Relaxed structures: NaYAsBr

Films of NaYAsBr with (11-20) faces were cut to different thicknesses. Each has the bulk's composition, and bare surfaces. The in-plane lattice was held at the bulk's, and all atoms relaxed.

The (11-20) surface of NaYAsBr (R3m), 4.1 Å film, relaxed in LDA:
8
Lattice="7.2725 0 0 -2.3375 6.7479 0 0 0 15.0615" pbc="T T F"
As 1.373 1.539 6.352
Br 3.493 5.313 6.427
Na -0.896 3.266 6.669
Y 3.433 0.004 7.06
Y 2.264 3.378 8.002
Na -2.065 6.64 8.393
Br 4.662 1.939 8.635
As 0.204 4.913 8.71

The (11-20) surface of NaYAsBr (R3m), 8.2 Å film, relaxed in LDA:
16
Lattice="7.2725 0 0 -2.3375 6.7479 0 0 0 19.1846" pbc="T T F"
As 1.519 1.687 6.301
Na -0.882 3.272 6.604
Br 3.509 5.188 6.674
Y 1.117 6.745 6.878
Na 0.212 0.112 8.359
Y 2.157 3.238 8.394
As 0.08 5.055 8.624
Br 4.755 1.694 8.664
Br 3.586 5.068 10.52
As 1.248 1.681 10.56
Na -0.956 3.486 10.826
Y 0.989 6.612 10.791
Y 2.286 3.371 12.307
Br 4.678 1.814 12.511
Na -2.051 6.646 12.581
As 0.351 5.06 12.883

The (11-20) surface of NaYAsBr (R3m), 12.4 Å film, relaxed in LDA:
24
Lattice="7.2725 0 0 -2.3375 6.7479 0 0 0 23.3076" pbc="T T F"
As 1.597 1.73 6.301
Na -0.818 3.271 6.549
Br 3.562 5.214 6.703
Y 3.497 0.009 6.854
Na 0.251 0.138 8.362
Y 2.201 3.258 8.442
As 0.091 5.057 8.575
Br 4.79 1.683 8.69
As 1.271 1.701 10.547
Na -1.03 3.448 10.706
Br 3.515 4.99 10.67
Y 0.943 6.613 10.711
Na 0.138 0.074 12.601
Br 4.683 1.616 12.638
Y 2.112 3.239 12.596
As 0.103 5.075 12.76
Br 3.621 5.057 14.618
As 1.26 1.683 14.733
Na -0.917 3.512 14.946
Y 1.032 6.632 14.866
Y 2.329 3.383 16.454
Br 4.731 1.84 16.605
Na -1.986 6.644 16.759
As 0.428 5.104 17.006

The (11-20) surface of NaYAsBr (R3m), 16.5 Å film, relaxed in LDA:
32
Lattice="7.2725 0 0 -2.3375 6.7479 0 0 0 27.4306" pbc="T T F"
As 1.633 1.745 6.302
Na -0.783 3.279 6.535
Br 3.597 5.23 6.71
Y 3.529 0.019 6.847
Na 0.284 0.158 8.373
Y 2.232 3.269 8.451
As 0.116 5.065 8.561
Br 4.816 1.685 8.698
As 1.31 1.722 10.562
Na -1.005 3.44 10.667
Br 3.535 5.009 10.682
Y 0.956 6.619 10.695
Na 0.135 0.062 12.616
Y 2.131 3.257 12.647
Br 4.7 1.614 12.678
As 0.085 5.062 12.72
As 1.254 1.688 14.71
Na -1.034 3.436 14.814
Br 3.531 4.988 14.753
Y 0.962 6.631 14.784
Br 4.704 1.636 16.749
Y 2.125 3.245 16.735
Na 0.163 0.066 16.764
As 0.141 5.096 16.869
Br 3.648 5.059 18.733
As 1.285 1.691 18.869
Y 1.064 6.643 18.98
Na -0.884 3.532 19.058
Y 2.36 3.393 20.583
Br 4.766 1.856 20.72
Na -1.952 6.653 20.896
As 0.464 5.119 21.129
